Relaxed structures: LiH3NI

One point defect at a time was put into LiH3NI: H vacancy (site 1 of 3); H vacancy (site 3 of 3); N vacancy. The perfect cell has 24 atoms. Its lattice was held, and the atoms relaxed.

LiH3NI (P21), relaxed in r2SCAN+D3(BJ):
{"group": "P2_1", "cell": {"a": 4.515, "b": 5.907, "c": 7.438, "beta": 107.54}, "sites": [["H", "2a", 0.1195, 0.1141, 0.2051], ["H", "2a", 0.1527, 0.7669, 0.9348], ["H", "2a", 0.1982, 0.2815, 0.0525], ["I", "2a", 0.3467, 0.2802, 0.6935], ["Li", "2a", 0.1738, 0.5052, 0.348], ["N", "2a", 0.0736, 0.2702, 0.1456]]}

LiH3NI (P21), relaxed in rVV10:
{"group": "P2_1", "cell": {"a": 4.5, "b": 5.971, "c": 7.435, "beta": 107.52}, "sites": [["H", "2a", 0.1219, 0.114, 0.2063], ["H", "2a", 0.1543, 0.7659, 0.9356], ["H", "2a", 0.2011, 0.2813, 0.0521], ["I", "2a", 0.3478, 0.2823, 0.6954], ["Li", "2a", 0.1732, 0.5045, 0.3473], ["N", "2a", 0.0747, 0.2699, 0.1462]]}

LiH3NI (P21), relaxed in r2SCAN+D3(BJ)-ATM:
{"group": "P2_1", "cell": {"a": 4.523, "b": 5.922, "c": 7.452, "beta": 107.54}, "sites": [["H", "2a", 0.1189, 0.1146, 0.2052], ["H", "2a", 0.1524, 0.7674, 0.9343], ["H", "2a", 0.1978, 0.2814, 0.053], ["I", "2a", 0.3467, 0.2795, 0.6934], ["Li", "2a", 0.1738, 0.5048, 0.3482], ["N", "2a", 0.0734, 0.2703, 0.1459]]}

A neutral H vacancy (site 1 of 3) in LiH3NI (P21), 24-atom cell, spin-polarized, relaxed in r2SCAN+D3(BJ):
23
Lattice="2.4124 0 7.0454 -4.514 5.907 0.0891 -4.514 -5.907 0.0891" pbc="T T T"
H -3.893 -1.439 0.34
H -3.692 4.685 0.447
H -5.308 4.591 0.536
N -4.465 4.608 1.105
H -5.087 -2.164 1.19
N -4.501 -1.325 1.156
H -4.389 3.683 1.519
I -2.234 1.675 2.2
I -6.774 1.763 2.24
Li -4.513 0.092 2.543
Li 0.047 0.078 2.458
Li -2.181 -2.872 4.62
Li -2.148 3.02 4.654
I 0.1 -1.271 4.906
I -4.404 -1.243 4.994
H -6.567 0.718 5.691
H -2.118 0.703 5.676
N -2.144 -4.278 6.045
N -2.125 1.632 6.087
H -2.979 -4.334 6.621
H -1.367 -4.212 6.699
H -2.932 1.652 6.705
H -1.316 1.67 6.702

A neutral H vacancy (site 1 of 3) in LiH3NI (P21), 24-atom cell, spin-polarized, relaxed in rVV10:
23
Lattice="2.4032 0 7.0433 -4.4989 5.9706 0.0898 -4.4989 -5.9706 0.0898" pbc="T T T"
H -3.858 -1.49 0.347
H -5.278 4.671 0.5
H -3.644 4.717 0.47
N -4.449 4.666 1.106
H -5.06 -2.217 1.211
N -4.469 -1.371 1.172
H -4.415 3.73 1.527
I -2.24 1.71 2.187
I -6.771 1.821 2.219
Li 0.034 0.084 2.45
Li -4.494 0.068 2.513
Li -2.175 -2.895 4.627
Li -2.143 3.044 4.661
I 0.101 -1.268 4.911
I -4.392 -1.237 5.008
H -6.536 0.73 5.682
H -2.078 0.704 5.677
N -2.144 -4.32 6.034
N -2.117 1.645 6.087
H -2.996 -4.382 6.604
H -1.372 -4.245 6.709
H -2.944 1.646 6.695
H -1.316 1.702 6.727

A neutral H vacancy (site 1 of 3) in LiH3NI (P21), 24-atom cell, spin-polarized, relaxed in r2SCAN+D3(BJ)-ATM:
23
Lattice="2.4172 0 7.0592 -4.5225 5.9223 0.0891 -4.5225 -5.9223 0.0891" pbc="T T T"
H -3.913 -1.434 0.336
H -5.315 4.605 0.538
H -3.699 4.692 0.455
N -4.474 4.619 1.11
H -5.094 -2.166 1.197
N -4.513 -1.324 1.158
H -4.403 3.694 1.524
I -2.236 1.678 2.204
I -6.784 1.759 2.248
Li -4.518 0.091 2.55
Li 0.047 0.076 2.463
Li -2.184 -2.884 4.628
Li -2.152 3.028 4.662
I 0.099 -1.277 4.915
I -4.411 -1.251 5.002
H -6.575 0.721 5.703
H -2.122 0.71 5.684
N -2.146 -4.29 6.056
N -2.129 1.639 6.096
H -2.983 -4.347 6.63
H -1.371 -4.223 6.712
H -2.936 1.658 6.715
H -1.32 1.677 6.71

A neutral H vacancy (site 3 of 3) in LiH3NI (P21), 24-atom cell, spin-polarized, relaxed in r2SCAN+D3(BJ):
23
Lattice="2.4124 0 7.0454 -4.514 5.907 0.0891 -4.514 -5.907 0.0891" pbc="T T T"
H -5.237 -1.226 0.379
H -3.721 4.629 0.437
H -5.333 4.538 0.526
H -3.67 -1.53 0.658
N -4.558 -1.368 1.124
N -4.491 4.55 1.097
H -4.414 3.62 1.499
H -4.809 -2.255 1.555
I -2.257 1.636 2.194
I -6.759 1.671 2.264
Li 0.026 0.023 2.449
Li -4.505 0.039 2.547
Li -2.188 -2.908 4.629
Li -2.154 2.991 4.638
I 0.096 -1.319 4.906
I -4.409 -1.237 5.008
H -2.223 -5.215 5.655
H -1.553 0.756 6.025
N -2.147 1.59 6.041
N -2.193 -4.288 6.07
H -1.369 -4.275 6.666
H -2.988 -4.239 6.702
H -2.748 1.492 6.864

A neutral H vacancy (site 3 of 3) in LiH3NI (P21), 24-atom cell, spin-polarized, relaxed in rVV10:
23
Lattice="2.4032 0 7.0433 -4.4989 5.9706 0.0898 -4.4989 -5.9706 0.0898" pbc="T T T"
H -5.201 -1.202 0.352
H -3.696 4.691 0.408
H -5.316 4.553 0.539
H -3.656 -1.595 0.718
N -4.564 -1.374 1.141
N -4.453 4.588 1.096
H -4.337 3.647 1.492
H -4.892 -2.249 1.57
I -6.743 1.721 2.244
I -2.235 1.66 2.196
Li 0.047 0.004 2.444
Li -4.501 0.063 2.533
Li -2.176 -2.932 4.628
Li -2.126 3.003 4.679
I 0.116 -1.336 4.92
I -4.368 -1.186 5.023
H -2.301 -5.255 5.647
H -1.529 0.729 5.998
N -2.129 1.57 6.024
N -2.211 -4.321 6.063
H -1.36 -4.348 6.638
H -2.989 -4.237 6.729
H -2.749 1.453 6.843

A neutral H vacancy (site 3 of 3) in LiH3NI (P21), 24-atom cell, spin-polarized, relaxed in r2SCAN+D3(BJ)-ATM:
23
Lattice="2.4172 0 7.0592 -4.5225 5.9223 0.0891 -4.5225 -5.9223 0.0891" pbc="T T T"
H -5.241 -1.23 0.385
H -3.737 4.645 0.436
H -5.347 4.547 0.535
H -3.675 -1.535 0.667
N -4.564 -1.371 1.131
N -4.503 4.563 1.101
H -4.419 3.633 1.502
H -4.817 -2.258 1.562
I -2.261 1.64 2.198
I -6.772 1.67 2.27
Li 0.024 0.022 2.453
Li -4.512 0.038 2.554
Li -2.191 -2.918 4.637
Li -2.161 2.999 4.644
I 0.095 -1.323 4.913
I -4.417 -1.246 5.018
H -2.223 -5.227 5.664
H -1.556 0.764 6.032
N -2.154 1.597 6.046
N -2.194 -4.3 6.079
H -2.989 -4.252 6.711
H -1.37 -4.287 6.675
H -2.755 1.497 6.87
